Crystal record: Zr3NbC2N2 (P-6m2)

The starting structure is that of ZrN (P6_3/mmc), with 1/2 of the N replaced by C and 1/4 of the Zr replaced by Nb in one ordered arrangement.

How was it computed?
The geometry is from r2SCAN (our DFT code, 500 eV cutoff) under symmetry constraints. Values from PBEsol (our DFT code) follow a separate relaxation.

Computing times, on virtual CPUs of a shared AMD EPYC server
Method | k-points | One run
r2SCAN (our DFT code) | 13×13×3 | 36 s on 1 CPU
PBEsol (our DFT code) | 13×13×3 | 21 s on 1 CPU
r2SCAN+D3(BJ)-ATM (our DFT code) | 13×13×3 | 19 s on 1 CPU
r2SCAN-L (VASP) | 13×13×3 | not given
HSE06 (our DFT code) | 11×11×3 | 44 s on 4 CPUs
PBEsol+DMFT (w2dynamics) | 18×18×6 | not given
One run is the wall time to compute the 8-atom cell from scratch, at fixed geometry with those k-points, plus any analysis of its bands, orbitals and charges, which differs between methods. DMFT's k-points and times are for primitive cells, which can have fewer atoms, and one run covers its bands and all the iterations of its loop.

The formation energy's elemental references include diamond-cubic C. The resistivity is only the part that phonons cause in a perfect, ordered crystal, by the Boltzmann equation with harmonic phonons and no thermal expansion. In tests, half of 74 compounds measured 1.1 to 2 times r2SCAN's value, or 1.2 to 2.1 times PBEsol's, in part from their defects. A quarter measured more, carbides often several times as much, and a few about a third less than was computed. The mean over directions is the inverse of the mean conductivity, and is near a polycrystal's value.

Where are the atoms?
The crystal is hexagonal (P-6m2). Its primitive cell in POSCAR format:
Zr3NbC2N2
1.0
3.1933 0 0
-1.5966 2.7654 0
0 0 10.9333
C N Zr Nb
2 2 3 1
Direct
0.6667 0.3333 0.8809
0.6667 0.3333 0.1191
0.6667 0.3333 0.3758
0.6667 0.3333 0.6242
0.3333 0.6667 0.2432
0 0 0.5
0.3333 0.6667 0.7568
0 0 0

What does the calculation predict?
Formation energy (eV/atom): r2SCAN gives −1.331, PBEsol gives −1.284
Volume per atom (Å³): r2SCAN gives 12.07, PBEsol gives 11.79
Resistivity from phonons at 300 K (mean over directions), in μΩ cm: r2SCAN gives 55.4, PBEsol gives 36.6
Bulk modulus (GPa): PBEsol gives 265

It has no band gap in r2SCAN. It has none in HSE06 either. Dynamical mean-field theory (PBEsol+DMFT in w2dynamics; U = 3.1 eV and J = 0.48 eV on Nb d; a static U of 6 eV on N p) describes the paramagnet at 600 K. Such results depend on U and J, and some true Mott insulators stay metals. The paramagnet is a Fermi liquid. It has a mass enhancement of 1.0 and no large unscreened d moment.

What is known of its stability?
At 0 K, r2SCAN finds no imaginary vibration in a supercell of 400 atoms.